Relaxed structures from a DFT study of interstitial Na in YOF (R-3m)

They can include metastable forms and reference structures, such as a clean host or a free molecule. Learned potentials proposed many of the starting structures, and made any amorphous part.

A periodic cell (F22NaO22Y22, charge +1), relaxed in r2SCAN:
67
Lattice="7.5924 -6.5752 0 -7.5924 -2.1917 6.2998 -1.8981 -7.6711 -6.2998" pbc="T T T"
F 0.002 -8.82 -5.624
Y 3.803 -13.148 -4.565
Y -1.958 -9.828 -4.492
Y 1.974 -9.833 -4.49
O 0.011 -10.968 -4.03
O 3.813 -10.968 -4.002
O -1.899 -7.668 -4
O 1.913 -7.67 -4.007
O 0.012 -13.171 -2.268
O -5.68 -9.863 -2.31
O -1.902 -9.869 -2.272
O 1.915 -9.86 -2.27
O 5.698 -9.871 -2.321
O -3.782 -6.576 -2.285
O 0.007 -6.595 -2.316
Y 5.709 -7.693 -1.756
Y -0.054 -4.43 -1.834
Y -3.806 -10.976 -1.727
Y 0.008 -10.967 -1.736
Y 3.81 -10.968 -1.72
Y -5.663 -7.677 -1.718
Y -1.891 -7.672 -1.725
Y 1.909 -7.663 -1.728
F -5.727 -12.079 -0.686
F -1.898 -12.065 -0.693
F 1.91 -12.059 -0.687
F -7.59 -8.8 -0.695
F -3.791 -8.78 -0.684
F 0.016 -8.77 -0.697
F 3.819 -8.762 -0.689
F -1.87 -5.474 -0.698
F 1.91 -5.447 -0.697
F 0.045 -2.226 -0.694
Na 1.908 -3.296 -0.01
F -1.903 -14.268 0.668
F -3.804 -10.98 0.673
F 0.008 -10.967 0.667
F -5.69 -7.686 0.673
F -1.881 -7.669 0.664
F 1.912 -7.655 0.674
F 5.719 -7.674 0.677
F -3.775 -4.39 0.674
F 0.052 -4.371 0.674
F 3.772 -4.374 0.673
Y -1.891 -12.061 1.698
Y -7.585 -8.795 1.705
Y -3.783 -8.781 1.702
Y -0.013 -8.776 1.699
Y 3.816 -8.77 1.705
Y -5.682 -5.487 1.715
Y -1.872 -5.475 1.711
Y 1.913 -5.568 1.813
O 1.907 -9.856 2.248
O -7.591 -6.596 2.247
O -1.893 -9.877 2.262
O -3.773 -6.585 2.251
O 0.003 -6.589 2.294
O 3.821 -6.589 2.3
O -1.898 -3.295 2.293
O -3.773 -8.785 3.979
O -0.005 -8.771 3.981
O -5.683 -5.49 4.006
O -1.881 -5.48 3.988
Y -3.72 -6.634 4.474
Y -5.688 -3.218 4.468
Y -0.002 -6.586 4.574
F -1.902 -7.677 5.593

A periodic cell (F22NaO22Y22, charge -1), relaxed in r2SCAN:
67
Lattice="7.5924 -6.5752 0 -7.5924 -2.1917 6.2998 -1.8981 -7.6711 -6.2998" pbc="T T T"
F -0.003 -8.798 -5.627
Y 3.833 -13.119 -4.577
Y -1.976 -9.834 -4.497
Y 1.946 -9.839 -4.494
O 2.025 -14.189 -4.054
O -0.006 -10.932 -4.021
O 3.802 -10.944 -3.998
O -1.894 -7.664 -3.994
O 1.898 -7.665 -4.004
O 5.684 -9.882 -2.304
O -1.914 -9.845 -2.266
O 1.916 -9.845 -2.27
O -3.787 -6.567 -2.278
O -0.004 -6.585 -2.297
O 0.005 -13.028 -2.209
O -5.581 -9.918 -2.239
Y -5.77 -7.725 -1.788
Y -0.053 -4.411 -1.808
Y -3.78 -11.004 -1.718
Y 3.787 -10.978 -1.705
Y -0.003 -10.915 -1.72
Y -1.922 -7.665 -1.705
Y 1.895 -7.651 -1.729
Y 5.653 -7.708 -1.727
F -5.724 -12.088 -0.667
F -1.919 -12.053 -0.668
F 1.915 -12.046 -0.67
F -3.792 -8.767 -0.665
F 3.787 -8.766 -0.669
F 0.004 -8.742 -0.675
F -1.881 -5.473 -0.691
F 1.897 -5.453 -0.672
F 0.032 -2.23 -0.68
F -7.603 -8.781 -0.611
Na 1.896 -3.288 -0.002
F 1.902 -7.664 0.608
F -1.893 -14.251 0.665
F -3.819 -10.97 0.689
F -0.021 -10.97 0.669
F -5.704 -7.7 0.671
F -1.906 -7.675 0.663
F 5.72 -7.681 0.674
F -3.78 -4.388 0.665
F 0.024 -4.352 0.663
F 3.764 -4.347 0.674
Y -1.893 -12.041 1.703
Y -7.594 -8.792 1.727
Y -3.776 -8.777 1.701
Y -5.695 -5.527 1.717
Y -1.92 -5.438 1.715
Y 0.071 -8.718 1.784
Y 3.706 -8.711 1.795
Y 1.901 -5.675 1.875
O 1.889 -9.99 2.208
O -0.117 -6.523 2.236
O -1.913 -9.876 2.274
O -7.614 -6.597 2.267
O -3.784 -6.597 2.262
O -1.911 -3.277 2.301
O -3.805 -8.778 3.992
O -0.131 -8.829 4.049
O -5.693 -5.513 4.018
O -1.889 -5.494 3.996
Y -5.701 -3.096 4.422
Y -3.722 -6.608 4.494
Y 0.086 -6.636 4.502
F -1.927 -7.668 5.623

A periodic cell (F22NaO22Y22, atomic moments summing to 0.6 μB), relaxed in r2SCAN:
67
Lattice="7.5924 -6.5752 0 -7.5924 -2.1917 6.2998 -1.8981 -7.6711 -6.2998" pbc="T T T"
F 0.007 -8.81 -5.632
Y 3.826 -13.135 -4.579
Y -1.959 -9.836 -4.503
Y 1.963 -9.842 -4.498
O 0.007 -10.957 -4.029
O 3.814 -10.958 -4.006
O -1.889 -7.669 -4.003
O 1.911 -7.67 -4.011
O -5.611 -9.9 -2.278
O -1.901 -9.861 -2.277
O 1.921 -9.855 -2.277
O 5.695 -9.88 -2.316
O -3.779 -6.576 -2.284
O 0.006 -6.592 -2.31
O 0.015 -13.091 -2.24
Y -5.709 -7.704 -1.76
Y -0.046 -4.421 -1.823
Y -3.782 -10.994 -1.726
Y 3.801 -10.976 -1.717
Y 0.01 -10.943 -1.73
Y -1.901 -7.673 -1.719
Y 1.907 -7.659 -1.733
Y 5.684 -7.703 -1.742
F -5.718 -12.086 -0.682
F -1.904 -12.065 -0.686
F 1.92 -12.058 -0.684
F -7.588 -8.791 -0.651
F -3.787 -8.776 -0.681
F 0.014 -8.757 -0.687
F 3.807 -8.768 -0.682
F -1.87 -5.476 -0.699
F 1.911 -5.453 -0.689
F 0.044 -2.228 -0.69
Na 1.909 -3.297 -0.01
F 1.913 -7.664 0.631
F -1.889 -14.261 0.661
F -3.805 -10.977 0.678
F -0.002 -10.971 0.663
F -5.689 -7.696 0.666
F -1.887 -7.678 0.66
F 5.723 -7.684 0.671
F -3.772 -4.389 0.665
F 0.045 -4.369 0.663
F 3.773 -4.366 0.669
Y -1.884 -12.053 1.696
Y -7.583 -8.795 1.712
Y -3.774 -8.781 1.698
Y 0.034 -8.751 1.74
Y 3.765 -8.743 1.748
Y -5.684 -5.511 1.71
Y -1.892 -5.46 1.705
Y 1.914 -5.634 1.844
O 1.903 -9.939 2.219
O -1.896 -9.878 2.263
O -7.596 -6.599 2.256
O -3.774 -6.593 2.255
O -0.064 -6.555 2.258
O 3.893 -6.551 2.267
O -1.9 -3.289 2.29
O -3.785 -8.785 3.982
O -0.076 -8.808 4.013
O -5.681 -5.498 4.009
O -1.877 -5.494 3.988
Y -5.69 -3.15 4.436
Y -3.715 -6.618 4.481
Y 0.05 -6.616 4.531
F -1.907 -7.674 5.608

A periodic cell (F44NaO44Y44, charge +1), relaxed in r2SCAN:
133
Lattice="-1.8981 -1.0959 12.5995 -11.3886 2.1917 -6.2998 3.7962 -10.9587 -6.2998" pbc="T T T"
O -7.596 -8.771 -10.315
O -5.692 -7.685 -8.608
O -7.593 -4.385 -8.577
Y -5.626 -5.526 -8.119
Y -7.598 -8.769 -8.038
Y -3.79 -8.773 -8.034
F -1.901 -9.862 -6.982
F -3.807 -6.572 -6.987
F -7.592 -6.537 -6.983
F -9.457 -3.309 -6.982
Na -7.593 -4.384 -6.299
F -7.595 -8.757 -5.611
F -3.801 -8.764 -5.614
F -0.007 -8.768 -5.617
F -9.456 -5.46 -5.617
F -5.729 -5.464 -5.619
F -1.911 -5.479 -5.618
F -7.598 -2.233 -5.615
F -9.488 1.082 -5.617
Y -5.69 -9.873 -4.56
Y -1.896 -9.859 -4.564
Y 1.89 -9.881 -4.584
Y -3.799 -6.58 -4.56
Y -0.02 -6.57 -4.584
Y -7.59 -0.002 -4.561
Y -7.595 -6.658 -4.478
Y -9.561 -3.246 -4.479
Y -5.624 -3.249 -4.48
O -5.69 -7.682 -3.99
O -1.908 -7.668 -4.009
O 1.887 -7.676 -4.034
O -7.592 -4.386 -4.022
O -3.787 -4.389 -3.992
O -9.495 -1.085 -3.99
O -5.69 -1.088 -3.993
O -5.691 -9.87 -2.284
O -1.895 -9.862 -2.289
O 1.892 -9.874 -2.306
O -7.595 -6.587 -2.263
O -3.795 -6.58 -2.283
O -0.011 -6.573 -2.307
O -9.498 -3.283 -2.263
O -5.685 -3.286 -2.265
O -1.891 -3.295 -2.29
O -11.392 0.008 -2.287
O -7.591 0 -2.284
O -3.795 0.002 -2.288
Y 1.826 -7.713 -1.819
Y -9.509 -7.681 -1.713
Y -5.682 -7.684 -1.712
Y -1.904 -7.674 -1.732
Y -7.592 -4.385 -1.726
Y -3.778 -4.392 -1.715
Y 0 -4.383 -1.739
Y -9.494 -1.077 -1.713
Y -5.688 -1.082 -1.715
Y -1.902 -1.104 -1.735
F -7.595 -8.777 -0.684
F -3.79 -8.772 -0.682
F 0.009 -8.764 -0.685
F -9.493 -5.481 -0.678
F -5.69 -5.482 -0.687
F -1.888 -5.483 -0.681
F -7.591 -2.189 -0.687
F -3.791 -2.195 -0.681
F 0.003 -2.199 -0.685
F -9.495 1.105 -0.681
F -0.001 -10.954 0.686
F -9.494 -7.677 0.688
F -5.69 -7.679 0.685
F -1.893 -7.673 0.687
F -7.591 -4.385 0.68
F -3.79 -4.387 0.686
F 0.01 -4.391 0.688
F -9.49 -1.089 0.685
F -5.69 -1.093 0.685
F -1.896 -1.101 0.683
Y -7.591 -8.79 1.714
Y -3.796 -8.77 1.737
Y -0.005 -8.767 1.742
Y -9.492 -5.481 1.727
Y -5.682 -5.476 1.714
Y -1.905 -5.481 1.74
Y -11.403 -2.182 1.713
Y -7.575 -2.184 1.714
Y -3.794 -2.193 1.733
Y -0.008 -2.189 1.736
O -5.693 -9.874 2.288
O -1.896 -9.861 2.293
O 1.887 -9.871 2.309
O -7.586 -6.584 2.264
O -3.795 -6.576 2.287
O -0.009 -6.578 2.31
O -9.49 -3.279 2.264
O -5.691 -3.29 2.283
O -1.898 -3.291 2.292
O -11.394 0.004 2.286
O -7.588 0.001 2.289
O -3.8 -0.006 2.289
O -3.799 -8.768 4.01
O -0.005 -8.768 4.018
O -5.688 -5.48 3.992
O -1.902 -5.481 4.014
O -11.395 -2.184 3.991
O -7.583 -2.187 3.992
O -3.801 -2.197 4.008
Y -9.49 -3.207 4.479
Y -1.902 -9.865 4.568
Y -3.792 -6.577 4.562
Y -0.014 -6.582 4.588
Y -5.692 -3.291 4.56
Y -1.901 -3.288 4.564
Y -11.395 0.007 4.562
Y -7.584 0.004 4.566
Y -3.804 -0.012 4.564
F -0.006 -10.966 5.615
F -1.907 -7.672 5.615
F -7.63 -4.403 5.623
F -3.804 -4.385 5.614
F -0.007 -4.378 5.616
F -9.489 -1.11 5.613
F -5.696 -1.103 5.615
F -1.901 -1.092 5.615
F -0.006 -6.575 6.987
F -5.705 -3.293 6.986
F -1.906 -3.285 6.982
F -7.592 -0.006 6.986
Y -3.793 -4.383 8.033
Y -5.689 -1.087 8.036
Y -1.908 -1.103 8.035
O -1.902 -5.478 8.584
O -3.8 -2.196 8.59
O -1.905 -1.1 10.312

A periodic cell (F44NaO44Y44, charge -1), relaxed in r2SCAN:
133
Lattice="-1.8981 -1.0959 12.5995 -11.3886 2.1917 -6.2998 3.7962 -10.9587 -6.2998" pbc="T T T"
O -7.594 -8.752 -10.322
O -5.685 -7.665 -8.602
O -7.596 -4.376 -8.569
Y -5.628 -5.502 -8.107
Y -7.596 -8.751 -8.047
Y -3.785 -8.76 -8.019
F -1.886 -9.85 -6.988
F -7.595 -6.534 -6.992
F -3.797 -6.542 -7.003
F -9.451 -3.279 -6.983
Na -7.589 -4.417 -6.261
F -7.595 -8.747 -5.701
F -3.765 -8.741 -5.639
F -0.012 -8.742 -5.615
F -1.89 -5.451 -5.631
F -9.482 -5.416 -5.635
F -5.701 -5.42 -5.641
F -7.59 -2.223 -5.617
F -9.48 1.101 -5.612
Y 1.892 -9.858 -4.602
Y -1.914 -9.841 -4.564
Y -0.019 -6.554 -4.572
Y -3.763 -6.539 -4.562
Y -7.589 0.019 -4.577
Y -5.78 -9.797 -4.494
Y -9.545 -3.239 -4.469
Y -5.628 -3.239 -4.479
Y -7.592 -6.777 -4.411
O -1.89 -7.652 -4.003
O 1.886 -7.659 -4.028
O -5.567 -7.603 -4.047
O -3.774 -4.353 -3.991
O -7.589 -4.341 -4.01
O -9.488 -1.065 -3.991
O -5.689 -1.067 -4
O 1.891 -9.856 -2.314
O -1.876 -9.841 -2.287
O -3.781 -6.552 -2.279
O -0.009 -6.55 -2.298
O -5.662 -3.253 -2.265
O -1.89 -3.287 -2.285
O -9.511 -3.248 -2.254
O -11.39 0.025 -2.289
O -7.587 0.022 -2.287
O -3.802 0.024 -2.292
O -5.593 -9.919 -2.23
O -7.59 -6.446 -2.195
Y -9.411 -7.718 -1.78
Y -5.775 -7.722 -1.781
Y 1.826 -7.697 -1.804
Y -1.923 -7.65 -1.728
Y -3.78 -4.395 -1.714
Y -7.588 -4.335 -1.727
Y 0.013 -4.345 -1.733
Y -5.687 -1.056 -1.723
Y -1.927 -1.102 -1.733
Y -9.493 -1.046 -1.701
F -3.77 -8.752 -0.67
F 0.006 -8.741 -0.695
F -1.878 -5.456 -0.666
F -9.508 -5.439 -0.657
F -5.665 -5.439 -0.666
F -7.576 -2.154 -0.685
F -3.8 -2.18 -0.664
F 0 -2.205 -0.659
F -9.488 1.125 -0.686
F -7.594 -8.764 -0.603
F -0.03 -10.937 0.662
F -9.493 -7.656 0.692
F -5.689 -7.659 0.686
F -1.899 -7.636 0.685
F -7.586 -4.36 0.689
F -3.773 -4.364 0.699
F 0.019 -4.383 0.704
F -9.475 -1.086 0.67
F -5.686 -1.073 0.682
F -1.9 -1.085 0.693
Y -7.586 -8.772 1.723
Y -3.804 -8.752 1.725
Y -0.033 -8.732 1.74
Y -9.487 -5.474 1.719
Y -5.681 -5.458 1.695
Y -1.901 -5.454 1.748
Y -11.403 -2.194 1.713
Y -3.79 -2.172 1.737
Y 0.006 -2.17 1.72
Y -7.587 -2.146 1.715
O -11.393 -0.093 2.231
O -5.687 -9.855 2.289
O -1.913 -9.843 2.291
O 1.772 -9.796 2.252
O -7.582 -6.564 2.268
O -3.792 -6.558 2.286
O -0.015 -6.545 2.32
O -9.484 -3.278 2.267
O -5.686 -3.268 2.277
O -1.888 -3.267 2.295
O -7.578 0.022 2.286
O -3.799 0.013 2.285
O -3.797 -8.746 4.011
O -0.013 -8.745 4.023
O -5.687 -5.462 3.983
O -1.906 -5.459 4.022
O -11.395 -2.171 3.994
O -7.579 -2.182 3.985
O -3.8 -2.179 4.005
Y -9.502 -3.184 4.492
Y -11.394 0.13 4.491
Y -1.881 -9.843 4.566
Y -3.79 -6.558 4.557
Y -0.004 -6.584 4.593
Y -5.694 -3.279 4.552
Y -1.898 -3.263 4.579
Y -7.556 0.008 4.567
Y -3.791 0.006 4.574
F -0.022 -10.944 5.63
F -1.912 -7.652 5.619
F -7.627 -4.378 5.606
F -3.821 -4.367 5.606
F -0.011 -4.363 5.616
F -9.474 -1.121 5.631
F -5.686 -1.108 5.609
F -1.903 -1.073 5.605
F -0.02 -6.573 6.99
F -5.714 -3.28 6.979
F -1.923 -3.284 6.964
F -7.582 0.008 6.985
Y -3.78 -4.341 8.036
Y -5.667 -1.069 8.033
Y -1.813 -1.028 8.103
O -1.912 -5.469 8.591
O -3.808 -2.18 8.587
O -2.003 -1.147 10.365

A periodic cell (F22NaO22Y22, charge +1), relaxed in HSE06:
67
Lattice="7.5924 -6.5752 0 -7.5924 -2.1917 6.2998 -1.8981 -7.6711 -6.2998" pbc="T T T"
F 0.002 -8.82 -5.62
Y 3.803 -13.148 -4.557
Y -1.958 -9.828 -4.484
Y 1.973 -9.833 -4.483
O 0.011 -10.968 -4.025
O 3.813 -10.968 -3.997
O -1.899 -7.668 -3.995
O 1.913 -7.669 -4.002
O 0.012 -13.171 -2.273
O -5.68 -9.863 -2.315
O -1.902 -9.869 -2.277
O 1.915 -9.86 -2.276
O 5.698 -9.871 -2.326
O -3.782 -6.576 -2.29
O 0.007 -6.595 -2.321
Y 5.709 -7.693 -1.764
Y -0.053 -4.43 -1.842
Y -3.806 -10.976 -1.735
Y 0.008 -10.967 -1.743
Y 3.81 -10.968 -1.728
Y -5.663 -7.677 -1.726
Y -1.891 -7.672 -1.732
Y 1.909 -7.663 -1.736
F -5.727 -12.079 -0.69
F -1.897 -12.065 -0.697
F 1.91 -12.059 -0.691
F -7.59 -8.8 -0.699
F -3.791 -8.78 -0.688
F 0.016 -8.769 -0.7
F 3.819 -8.762 -0.692
F -1.87 -5.473 -0.701
F 1.91 -5.447 -0.701
F 0.045 -2.226 -0.698
Na 1.908 -3.296 -0.01
F -1.903 -14.268 0.672
F -3.804 -10.981 0.677
F 0.008 -10.968 0.671
F -5.691 -7.686 0.677
F -1.881 -7.67 0.668
F 1.912 -7.655 0.677
F 5.719 -7.675 0.681
F -3.776 -4.39 0.678
F 0.052 -4.371 0.677
F 3.772 -4.374 0.677
Y -1.891 -12.061 1.706
Y -7.585 -8.795 1.713
Y -3.783 -8.781 1.71
Y -0.013 -8.776 1.707
Y 3.816 -8.77 1.713
Y -5.682 -5.487 1.723
Y -1.872 -5.475 1.719
Y 1.913 -5.568 1.82
O -1.893 -9.876 2.268
O 1.907 -9.856 2.253
O -7.591 -6.596 2.252
O -3.773 -6.585 2.256
O 0.003 -6.589 2.299
O 3.821 -6.588 2.305
O -1.898 -3.295 2.298
O -3.773 -8.786 3.974
O -0.005 -8.771 3.976
O -5.683 -5.49 4.001
O -1.881 -5.48 3.983
Y -3.72 -6.634 4.467
Y -5.688 -3.218 4.46
Y -0.002 -6.586 4.566
F -1.902 -7.677 5.59

A periodic cell (F22NaO22Y22, charge -1), relaxed in HSE06:
67
Lattice="7.5924 -6.5752 0 -7.5924 -2.1917 6.2998 -1.8981 -7.6711 -6.2998" pbc="T T T"
F -0.004 -8.795 -5.618
Y 3.827 -13.123 -4.564
Y -1.984 -9.834 -4.488
Y 1.948 -9.84 -4.485
O 2.022 -14.193 -4.046
O -0.007 -10.925 -4.018
O 3.804 -10.943 -3.993
O -1.892 -7.665 -3.987
O 1.899 -7.667 -4.001
O 5.683 -9.882 -2.309
O -1.912 -9.846 -2.272
O 1.915 -9.846 -2.275
O -3.784 -6.565 -2.282
O -0.006 -6.584 -2.302
O 0.003 -13.031 -2.219
O -5.584 -9.919 -2.246
Y -5.771 -7.728 -1.795
Y -0.053 -4.41 -1.818
Y -3.78 -11.002 -1.727
Y 3.787 -10.983 -1.714
Y -0.004 -10.922 -1.729
Y -1.929 -7.666 -1.709
Y 1.897 -7.651 -1.74
Y 5.658 -7.702 -1.739
F -5.721 -12.088 -0.67
F -1.922 -12.051 -0.67
F 1.916 -12.045 -0.673
F -3.791 -8.769 -0.668
F 3.792 -8.767 -0.683
F 0.004 -8.746 -0.688
F -1.878 -5.473 -0.697
F 1.898 -5.456 -0.681
F 0.029 -2.23 -0.685
F -7.602 -8.778 -0.604
Na 1.896 -3.289 -0.002
F 1.902 -7.667 0.601
F -1.898 -14.251 0.679
F -3.822 -10.97 0.694
F -0.021 -10.972 0.671
F -5.703 -7.697 0.684
F -1.907 -7.674 0.665
F 5.723 -7.68 0.674
F -3.776 -4.391 0.667
F 0.021 -4.352 0.665
F 3.765 -4.346 0.68
Y -1.893 -12.034 1.711
Y -7.594 -8.79 1.737
Y -3.77 -8.777 1.707
Y -5.695 -5.521 1.726
Y -1.918 -5.44 1.725
Y 0.073 -8.714 1.792
Y 3.703 -8.707 1.801
Y 1.903 -5.687 1.882
O 1.892 -9.987 2.216
O -0.114 -6.522 2.242
O -1.915 -9.878 2.279
O -7.614 -6.596 2.272
O -3.786 -6.596 2.268
O -1.909 -3.281 2.306
O -3.806 -8.777 3.984
O -0.129 -8.824 4.041
O -5.691 -5.518 4.015
O -1.892 -5.491 3.992
Y -5.704 -3.084 4.414
Y -3.716 -6.609 4.486
Y 0.089 -6.639 4.495
F -1.93 -7.667 5.623

A periodic cell (F22NaO22Y22, net moment 1 μB), relaxed in HSE06:
67
Lattice="7.5924 -6.5752 0 -7.5924 -2.1917 6.2998 -1.8981 -7.6711 -6.2998" pbc="T T T"
F 0.006 -8.807 -5.624
Y 3.826 -13.137 -4.567
Y -1.965 -9.836 -4.492
Y 1.967 -9.84 -4.489
O 0.008 -10.953 -4.027
O 3.813 -10.959 -4
O -1.889 -7.671 -3.996
O 1.911 -7.671 -4.007
O -5.616 -9.899 -2.286
O -1.9 -9.86 -2.28
O 1.921 -9.857 -2.281
O 5.696 -9.879 -2.321
O -3.779 -6.575 -2.288
O 0.007 -6.591 -2.314
O 0.015 -13.094 -2.248
Y -5.704 -7.706 -1.765
Y 5.684 -7.7 -1.754
Y -0.049 -4.422 -1.832
Y -3.783 -10.994 -1.736
Y 3.806 -10.979 -1.726
Y 0.008 -10.945 -1.741
Y -1.903 -7.671 -1.726
Y 1.909 -7.659 -1.744
F -5.715 -12.087 -0.685
F -1.904 -12.063 -0.69
F 1.92 -12.056 -0.688
F -7.588 -8.79 -0.653
F -3.785 -8.777 -0.684
F 0.015 -8.759 -0.697
F 3.808 -8.769 -0.69
F -1.869 -5.476 -0.703
F 1.911 -5.455 -0.697
F 0.04 -2.227 -0.695
Na 1.908 -3.296 -0.01
F 1.914 -7.665 0.633
F -1.89 -14.261 0.67
F -3.805 -10.977 0.682
F -0.003 -10.973 0.666
F -5.69 -7.695 0.675
F -1.89 -7.677 0.663
F 5.724 -7.683 0.673
F -3.771 -4.391 0.669
F 0.04 -4.368 0.666
F 3.775 -4.365 0.674
Y -1.888 -12.051 1.705
Y -7.584 -8.795 1.723
Y -3.771 -8.783 1.705
Y 0.029 -8.749 1.744
Y -5.682 -5.509 1.72
Y -1.892 -5.461 1.715
Y 3.77 -8.744 1.754
Y 1.912 -5.634 1.849
O 1.902 -9.935 2.227
O -1.896 -9.88 2.267
O -7.595 -6.597 2.26
O -3.775 -6.594 2.259
O -0.059 -6.556 2.266
O 3.887 -6.553 2.275
O -1.898 -3.291 2.296
O -3.786 -8.783 3.976
O -0.072 -8.806 4.004
O -5.682 -5.501 4.006
O -1.879 -5.492 3.983
Y -5.689 -3.15 4.431
Y -3.71 -6.618 4.471
Y 0.046 -6.614 4.525
F -1.908 -7.674 5.606

A periodic cell (F22NaO22Y22, charge +1), relaxed in DD-RSH-CAM:
67
Lattice="7.5924 -6.5752 0 -7.5924 -2.1917 6.2998 -1.8981 -7.6711 -6.2998" pbc="T T T"
F 0.002 -8.82 -5.619
Y 3.803 -13.148 -4.557
Y -1.958 -9.828 -4.484
Y 1.973 -9.833 -4.483
O 0.011 -10.968 -4.022
O 3.813 -10.968 -3.994
O -1.899 -7.668 -3.993
O 1.913 -7.669 -3.999
O 0.012 -13.171 -2.275
O -5.68 -9.863 -2.318
O -1.902 -9.869 -2.28
O 1.915 -9.86 -2.278
O 5.698 -9.871 -2.329
O -3.782 -6.576 -2.293
O 0.007 -6.595 -2.323
Y 5.709 -7.693 -1.764
Y -0.054 -4.43 -1.842
Y -3.806 -10.976 -1.735
Y 0.008 -10.967 -1.743
Y 3.81 -10.968 -1.728
Y -5.663 -7.677 -1.726
Y -1.891 -7.672 -1.732
Y 1.909 -7.663 -1.736
F -5.727 -12.079 -0.691
F -1.897 -12.065 -0.698
F 1.91 -12.059 -0.692
F -7.59 -8.8 -0.7
F -3.791 -8.78 -0.689
F 0.016 -8.769 -0.701
F 3.819 -8.762 -0.694
F -1.87 -5.473 -0.703
F 1.91 -5.447 -0.702
F 0.045 -2.226 -0.699
Na 1.908 -3.296 -0.01
F -1.903 -14.268 0.673
F -3.804 -10.981 0.678
F 0.008 -10.968 0.672
F -5.691 -7.686 0.678
F -1.881 -7.67 0.669
F 1.912 -7.655 0.679
F 5.719 -7.675 0.682
F -3.776 -4.39 0.679
F 0.052 -4.371 0.679
F 3.772 -4.374 0.678
Y -1.891 -12.061 1.706
Y -7.585 -8.795 1.713
Y -3.783 -8.781 1.709
Y -0.013 -8.776 1.707
Y 3.816 -8.77 1.713
Y -5.682 -5.487 1.723
Y -1.872 -5.475 1.718
Y 1.913 -5.568 1.82
O -1.893 -9.876 2.27
O 1.907 -9.856 2.256
O -7.591 -6.596 2.255
O -3.773 -6.585 2.259
O 0.003 -6.589 2.301
O 3.821 -6.588 2.308
O -1.898 -3.295 2.301
O -3.773 -8.786 3.971
O -0.006 -8.771 3.973
O -5.683 -5.49 3.999
O -1.881 -5.48 3.98
Y -3.72 -6.634 4.467
Y -5.688 -3.218 4.46
Y -0.002 -6.586 4.566
F -1.902 -7.677 5.589

A periodic cell (F22NaO22Y22, charge -1), relaxed in DD-RSH-CAM:
67
Lattice="7.5924 -6.5752 0 -7.5924 -2.1917 6.2998 -1.8981 -7.6711 -6.2998" pbc="T T T"
F -0.004 -8.797 -5.617
Y 3.829 -13.119 -4.567
Y -1.98 -9.835 -4.49
Y 1.946 -9.839 -4.486
O 2.026 -14.193 -4.042
O -0.007 -10.92 -4.021
O 3.801 -10.942 -3.991
O -1.896 -7.666 -3.986
O 1.899 -7.668 -3.999
O 5.686 -9.883 -2.311
O -1.916 -9.847 -2.274
O 1.915 -9.846 -2.278
O -3.781 -6.563 -2.284
O -0.005 -6.582 -2.304
O 0.002 -13.027 -2.225
O -5.583 -9.919 -2.247
Y -5.773 -7.729 -1.792
Y -0.052 -4.411 -1.816
Y -3.782 -11.006 -1.724
Y 3.789 -10.981 -1.713
Y -0.005 -10.918 -1.731
Y -1.926 -7.666 -1.71
Y 1.897 -7.65 -1.742
Y 5.658 -7.706 -1.736
F -5.722 -12.095 -0.665
F -1.924 -12.045 -0.668
F 1.916 -12.04 -0.672
F -3.787 -8.769 -0.666
F 3.792 -8.765 -0.687
F 0.005 -8.747 -0.693
F -1.878 -5.474 -0.702
F 1.898 -5.454 -0.682
F 0.032 -2.236 -0.685
F -7.603 -8.779 -0.6
Na 1.896 -3.289 -0.002
F 1.904 -7.666 0.597
F -1.898 -14.252 0.683
F -3.822 -10.969 0.699
F -0.023 -10.977 0.67
F -5.705 -7.696 0.69
F -1.911 -7.673 0.663
F 5.728 -7.679 0.675
F -3.775 -4.396 0.666
F 0.022 -4.345 0.661
F 3.762 -4.341 0.68
Y -1.895 -12.037 1.711
Y -7.596 -8.792 1.739
Y -3.772 -8.776 1.707
Y -5.694 -5.524 1.728
Y -1.917 -5.437 1.721
Y 0.075 -8.713 1.788
Y 3.702 -8.709 1.802
Y 1.902 -5.69 1.881
O 1.891 -9.991 2.222
O -0.115 -6.522 2.243
O -1.919 -9.88 2.281
O -7.613 -6.597 2.275
O -3.782 -6.596 2.27
O -1.904 -3.281 2.311
O -3.803 -8.776 3.983
O -0.132 -8.824 4.038
O -5.692 -5.525 4.018
O -1.897 -5.491 3.987
Y -5.702 -3.081 4.415
Y -3.719 -6.608 4.487
Y 0.089 -6.638 4.495
F -1.936 -7.668 5.622
